Relaxed structures: Sr2CaO3

In Sr2CaO3, every O atom was replaced by S, Se or Te. Each began in the structure of Sr2CaO3, and the atoms and the lattice relaxed within its symmetry.

Sr2CaO3 (P-3m1), relaxed in OFR2 (VASP):
{"group": "P-3m1", "cell": {"a": 3.546, "c": 8.704}, "sites": [["Ca", "1a", 0, 0, 0], ["O", "1b", 0, 0, 0.5], ["O", "2d", "1/3", "2/3", 0.8459], ["Sr", "2d", "1/3", "2/3", 0.327]]}

Sr2CaO3 (P-3m1), relaxed in SCAN (VASP):
{"group": "P-3m1", "cell": {"a": 3.559, "c": 8.745}, "sites": [["Ca", "1a", 0, 0, 0], ["O", "1b", 0, 0, 0.5], ["O", "2d", "1/3", "2/3", 0.8462], ["Sr", "2d", "1/3", "2/3", 0.3269]]}

Sr2CaS3 (P-3m1), relaxed in r2SCAN (VASP):
{"group": "P-3m1", "cell": {"a": 4.196, "c": 10.286}, "sites": [["Ca", "1a", 0, 0, 0], ["S", "1b", 0, 0, 0.5], ["S", "2d", "1/3", "2/3", 0.8447], ["Sr", "2d", "1/3", "2/3", 0.3278]]}

Sr2CaS3 (P-3m1), relaxed in PBEsol (VASP):
{"group": "P-3m1", "cell": {"a": 4.147, "c": 10.164}, "sites": [["Ca", "1a", 0, 0, 0], ["S", "1b", 0, 0, 0.5], ["S", "2d", "1/3", "2/3", 0.845], ["Sr", "2d", "1/3", "2/3", 0.3277]]}

Sr2CaS3 (P-3m1), relaxed in OFR2 (VASP):
{"group": "P-3m1", "cell": {"a": 4.15, "c": 10.172}, "sites": [["Ca", "1a", 0, 0, 0], ["S", "1b", 0, 0, 0.5], ["S", "2d", "1/3", "2/3", 0.8451], ["Sr", "2d", "1/3", "2/3", 0.3277]]}

Sr2CaS3 (P-3m1), relaxed in SCAN (VASP):
{"group": "P-3m1", "cell": {"a": 4.184, "c": 10.27}, "sites": [["Ca", "1a", 0, 0, 0], ["S", "1b", 0, 0, 0.5], ["S", "2d", "1/3", "2/3", 0.8451], ["Sr", "2d", "1/3", "2/3", 0.3277]]}

Sr2CaSe3 (P-3m1), relaxed in PBEsol (VASP):
{"group": "P-3m1", "cell": {"a": 4.311, "c": 10.562}, "sites": [["Ca", "1a", 0, 0, 0], ["Se", "1b", 0, 0, 0.5], ["Se", "2d", "1/3", "2/3", 0.8447], ["Sr", "2d", "1/3", "2/3", 0.3279]]}

Sr2CaSe3 (P-3m1), relaxed in OFR2 (VASP):
{"group": "P-3m1", "cell": {"a": 4.309, "c": 10.559}, "sites": [["Ca", "1a", 0, 0, 0], ["Se", "1b", 0, 0, 0.5], ["Se", "2d", "1/3", "2/3", 0.8448], ["Sr", "2d", "1/3", "2/3", 0.3279]]}

Sr2CaSe3 (P-3m1), relaxed in SCAN (VASP):
{"group": "P-3m1", "cell": {"a": 4.353, "c": 10.658}, "sites": [["Ca", "1a", 0, 0, 0], ["Se", "1b", 0, 0, 0.5], ["Se", "2d", "1/3", "2/3", 0.8448], ["Sr", "2d", "1/3", "2/3", 0.3279]]}

Sr2CaTe3 (P-3m1), relaxed in PBEsol (VASP):
{"group": "P-3m1", "cell": {"a": 4.603, "c": 11.28}, "sites": [["Ca", "1a", 0, 0, 0], ["Sr", "2d", "1/3", "2/3", 0.3282], ["Te", "1b", 0, 0, 0.5], ["Te", "2d", "1/3", "2/3", 0.8445]]}

Sr2CaTe3 (P-3m1), relaxed in OFR2 (VASP):
{"group": "P-3m1", "cell": {"a": 4.606, "c": 11.288}, "sites": [["Ca", "1a", 0, 0, 0], ["Sr", "2d", "1/3", "2/3", 0.3282], ["Te", "1b", 0, 0, 0.5], ["Te", "2d", "1/3", "2/3", 0.8444]]}

Sr2CaTe3 (P-3m1), relaxed in SCAN (VASP):
{"group": "P-3m1", "cell": {"a": 4.662, "c": 11.441}, "sites": [["Ca", "1a", 0, 0, 0], ["Sr", "2d", "1/3", "2/3", 0.3284], ["Te", "1b", 0, 0, 0.5], ["Te", "2d", "1/3", "2/3", 0.8443]]}
